Computed properties of Sc2CdGa2 (P4/mbm)

This crystal was modelled from Sc2AgGa2 (P4/mbm) by replacing Ag by Cd. Relaxed with r2SCAN (GPAW) in place of r2SCAN (our DFT code), this cell has proportions that differ by 4%, so its geometry is uncertain.

Our DFT code relaxed the cell in r2SCAN, with our DFT code's soft PAW datasets, plane waves to 500 eV, Gaussian smearing of 0.1 eV. A copy was also relaxed with the hybrid HSE06 (our DFT code), PBEsol (our DFT code) and the machine-learned potential SevenNet-l3i5.

Computing times, on virtual CPUs of a shared AMD EPYC server
Method | k-points | One run
r2SCAN (our DFT code) | 4×4×7 | 39 s on 1 CPU
r2SCAN (GPAW) | 4×4×7 | not given
PBEsol (our DFT code) | 4×4×7 | 20 s on 1 CPU
SCAN (GPAW) | 4×4×7 | not given
HISS (our DFT code) | 4×4×7 | 52 s on 4 CPUs
HSE06 (our DFT code) | 4×4×7 | 65 s on 4 CPUs
SevenNet-l3i5 | n/a | under 1 s on 1 CPU
One run is the wall time to compute the 10-atom cell from scratch, at fixed geometry with those k-points, plus any analysis of its bands, orbitals and charges, which differs between methods.

r2SCAN: This metal's shear constants change too much with the k-mesh or smearing to give. HSE06 tends to make a metal's bands too wide and its moments too large, so a GGA is often nearer to measurement. The density of states is a broadened average over interpolated bands, and can be 20% or more from the value at the Fermi level itself.

{"space_group": "P4/mbm (No. 127)", "abc_angstrom": [7.043, 7.043, 3.949], "angles": [90, 90, 90], "sites": [["Sc", "4g", 0.3285, 0.1715, 0], ["Ga", "4h", 0.126, 0.374, 0.5], ["Cd", "2b", 0, 0, 0.5]]}

At 0 K, PBEsol finds no imaginary vibration at the zone centre.

Property | r2SCAN | HSE06 | PBEsol | SevenNet-l3i5
Formation energy (eV/atom) | −0.587 | −0.574 | −0.562 | −0.529
Volume per atom (Å³) | 19.59 | 19.83 | 19.04 | 20.09
Bulk modulus (GPa) | 81 | 81 | 83 | 79
Density of states at E_F (states/eV per atom) | 0.59 | 0.43 | 0.63 | n/a
Shear modulus (GPa) | n/a | n/a | 42 | 26
Debye temperature from elasticity (K) | n/a | n/a | 329 | 266
Highest phonon at Γ (cm⁻¹) | n/a | n/a | 266 | 234

It has no band gap in r2SCAN, and the states at the Fermi level are mainly Sc d and Ga p. It has none in HISS or HSE06 either.